Relaxed structures: Hf2InN

Films of Hf2InN with (11-20) faces were cut to different thicknesses. Each has the bulk's composition, and bare surfaces. Indices refer to the conventional cell of the ordered crystal (R3m). The in-plane lattice was held at the bulk's, and all atoms relaxed.

The (11-20) surface of Hf2InN (R3m), 4.8 Å film, relaxed in r2SCAN:
12
Lattice="7.663 0.0012 0 -1.3606 5.423 0 0 0 16.207" pbc="T T F"
In 5.072 0.482 6.47
Hf -0.576 2.817 6.528
Hf 2.127 1.281 6.567
N 0.041 4.784 6.623
N 0.7 2.055 8.103
In 4.341 3.074 8.103
Hf 1.555 4.212 8.103
Hf 6.232 5.393 8.103
Hf 2.127 1.281 9.64
N 0.041 4.784 9.584
In 5.072 0.482 9.737
Hf -0.576 2.817 9.679

The (11-20) surface of Hf2InN (R3m), 4.8 Å film, relaxed in PBEsol:
12
Lattice="7.6132 0.0017 0 -1.3514 5.3862 0 0 0 16.207" pbc="T T F"
In 5.042 0.462 6.488
Hf 2.123 1.279 6.589
Hf -0.602 2.799 6.577
N 0.05 4.752 6.613
N 0.725 2.05 8.103
In 4.301 3.059 8.103
Hf 1.538 4.179 8.103
Hf 6.2 5.364 8.103
Hf 2.123 1.279 9.618
Hf -0.602 2.799 9.63
N 0.05 4.752 9.594
In 5.042 0.462 9.719

The (11-20) surface of Hf2InN (R3m), 6.4 Å film, relaxed in r2SCAN:
16
Lattice="7.663 0.0012 0 -1.3606 5.423 0 0 0 17.8104" pbc="T T F"
Hf 2.132 1.261 6.522
Hf -0.551 2.812 6.505
In 5.066 0.479 6.6
N 0.04 4.773 6.637
In 4.339 3.103 7.917
N 0.717 2.076 8.055
Hf 6.274 5.409 8.13
Hf 1.522 4.203 8.158
Hf 2.202 1.491 9.652
Hf 6.954 2.698 9.681
N 0.037 4.788 9.755
In 5.019 0.391 9.893
N 0.72 2.062 11.173
In 4.386 3.191 11.211
Hf 0.129 0.101 11.305
Hf 1.451 3.972 11.288

The (11-20) surface of Hf2InN (R3m), 6.4 Å film, relaxed in PBEsol:
16
Lattice="7.6132 0.0017 0 -1.3514 5.3862 0 0 0 17.8104" pbc="T T F"
Hf 2.119 1.267 6.545
Hf -0.566 2.791 6.537
In 5.031 0.461 6.617
N 0.043 4.744 6.64
In 4.312 3.076 7.929
N 0.728 2.066 8.066
Hf 6.236 5.379 8.138
Hf 1.511 4.172 8.157
Hf 2.186 1.478 9.654
Hf 6.912 2.685 9.673
N 0.052 4.759 9.745
In 4.987 0.382 9.881
N 0.719 2.051 11.17
In 4.355 3.154 11.194
Hf 0.11 0.098 11.273
Hf 1.444 3.96 11.266

The (11-20) surface of Hf2InN (R3m), 8.0 Å film, relaxed in r2SCAN:
20
Lattice="7.663 0.0012 0 -1.3606 5.423 0 0 0 19.4139" pbc="T T F"
In 5.083 0.43 6.491
Hf 2.133 1.299 6.537
Hf -0.572 2.832 6.498
N 0.059 4.789 6.625
In 4.347 3.073 7.902
N 0.705 2.082 8.074
Hf 1.539 4.203 8.102
Hf 6.268 5.411 8.086
In 5.04 0.324 9.707
Hf 2.179 1.487 9.707
Hf 6.978 2.724 9.707
N 0.037 4.808 9.707
N 0.705 2.082 11.34
Hf 1.539 4.203 11.312
Hf 6.268 5.411 11.328
In 4.347 3.073 11.512
N 0.059 4.789 12.788
In 5.083 0.43 12.923
Hf 2.133 1.299 12.877
Hf -0.572 2.832 12.916

The (11-20) surface of Hf2InN (R3m), 8.0 Å film, relaxed in PBEsol:
20
Lattice="7.6132 0.0017 0 -1.3514 5.3862 0 0 0 19.4139" pbc="T T F"
In 5.049 0.411 6.509
Hf -0.586 2.806 6.542
Hf 2.119 1.3 6.56
N 0.058 4.759 6.632
In 4.318 3.047 7.933
N 0.719 2.076 8.088
Hf 1.525 4.172 8.108
Hf 6.231 5.384 8.1
In 5.005 0.32 9.707
Hf 2.161 1.482 9.707
Hf -0.677 2.707 9.707
N 0.048 4.777 9.707
N 0.719 2.076 11.326
Hf 1.525 4.172 11.306
Hf 6.231 5.384 11.314
In 4.318 3.047 11.481
N 0.058 4.759 12.782
In 5.049 0.411 12.905
Hf 2.119 1.3 12.854
Hf -0.586 2.806 12.872

The (11-20) surface of Hf2InN (R3m), 9.6 Å film, relaxed in r2SCAN:
24
Lattice="7.663 0.0012 0 -1.3606 5.423 0 0 0 21.0174" pbc="T T F"
In 5.083 0.434 6.492
Hf 2.133 1.288 6.529
Hf -0.57 2.822 6.505
N 0.058 4.78 6.632
In 4.344 3.081 7.833
N 0.726 2.091 8.064
Hf 1.542 4.213 8.107
Hf 6.267 5.414 8.091
Hf 2.188 1.496 9.671
Hf 6.979 2.712 9.678
N 0.033 4.804 9.72
In 5.038 0.328 9.755
N 0.713 2.092 11.297
In 4.358 3.04 11.263
Hf 1.507 4.207 11.346
Hf 6.298 5.423 11.34
Hf 2.222 1.502 12.91
Hf 6.947 2.702 12.927
N 0.046 4.803 12.953
In 5.024 0.37 13.184
N 0.738 2.069 14.385
Hf 0.11 0.111 14.513
In 4.403 3.146 14.526
Hf 1.453 4 14.489

The (11-20) surface of Hf2InN (R3m), 9.6 Å film, relaxed in PBEsol:
24
Lattice="7.6132 0.0017 0 -1.3514 5.3862 0 0 0 21.0174" pbc="T T F"
In 5.045 0.418 6.519
Hf 2.118 1.29 6.558
Hf -0.586 2.799 6.55
N 0.058 4.752 6.647
In 4.313 3.055 7.865
N 0.736 2.081 8.081
Hf 1.53 4.181 8.12
Hf 6.227 5.383 8.111
Hf 2.172 1.485 9.676
Hf -0.675 2.694 9.68
N 0.045 4.774 9.723
In 5.006 0.324 9.759
Hf 0 0.001 11.337
N 0.72 2.081 11.294
In 4.33 3.017 11.258
Hf 1.496 4.178 11.341
Hf 2.206 1.488 12.897
Hf 6.902 2.69 12.906
N 0.06 4.774 12.936
In 4.989 0.362 13.153
N 0.734 2.059 14.37
Hf 0.09 0.106 14.467
In 4.369 3.111 14.498
Hf 1.443 3.983 14.459
